Trigonal Cd5Zn2Te7 from first principles

The starting structure is that of CdTe (F-43m), with 2/7 of the Cd replaced by Zn in one ordered arrangement.

The geometry is from HSE06 (VASP, 450 eV cutoff) under symmetry constraints. Values from r2SCAN (VASP) and the machine-learned potential MACE-MPA-0 follow a separate relaxation.

Computing times, on virtual CPUs of a shared AMD EPYC server
Method | k-points | One run
HSE06 (VASP) | 3×3×3 | 17 min on 16 CPUs
r2SCAN (VASP) | 6×6×6 | 4.6 min on 16 CPUs
Hartree-Fock (VASP) | 3×3×3 | 15 min on 16 CPUs
MACE-MPA-0 | n/a | under 1 s on 1 CPU
One run is the wall time to compute the 14-atom cell from scratch, at fixed geometry with those k-points, plus any analysis of its bands, orbitals and charges, which differs between methods. Semilocal runs correct the energies, forces and stresses of HSE06 (VASP) for a coarse k-mesh, and a single run's time leaves them out.

Spin-orbit coupling is left out of the properties listed below, though the crystal holds Te. The HSE06 k-mesh is coarse, which can put its gap about 0.1 eV off.

data_Cd5Zn2Te7
_symmetry_space_group_name_H-M 'R3m'
_symmetry_Int_Tables_number 160
_cell_length_a 4.55
_cell_length_b 4.55
_cell_length_c 78.39
_cell_angle_alpha 90
_cell_angle_beta 90
_cell_angle_gamma 120
loop_
_atom_site_label
_atom_site_fract_x
_atom_site_fract_y
_atom_site_fract_z
Zn1 0 0 0.1431
Zn2 0 0 0.2852
Cd1 0 0 0.9987
Cd2 0 0 0.7144
Cd3 0 0 0.4302
Cd4 0 0 0.8566
Cd5 0 0 0.5724
Te1 0 0 0.0348
Te2 0 0 0.7506
Te3 0 0 0.4664
Te4 0 0 0.177
Te5 0 0 0.8927
Te6 0 0 0.6086
Te7 0 0 0.3192

At 0 K, MACE-MPA-0 finds no imaginary vibration in a supercell of 56 atoms.

Property | HSE06 | r2SCAN | MACE-MPA-0
Band gap (eV) | 1.56 | 1.15 | n/a
Formation energy (eV/atom) | −0.580 | −0.546 | −0.478
Volume per atom (Å³) | 33.47 | 33.31 | 34.75
Bulk modulus (GPa) | n/a | n/a | 36
Harmonic-mean electron mass (m_e) | n/a | 0.098 | n/a

In HSE06 the gap is direct; the valence edge is mainly Te p; the conduction edge is mainly Te s, Zn s and Cd s. Hartree-Fock typically makes a semiconductor's gap 5.9 eV too wide. Hartree-Fock in the program VASP disagrees on the band gap, giving 7.30 eV. LDA in the program VASP disagrees on the band gap, giving 0.44 eV.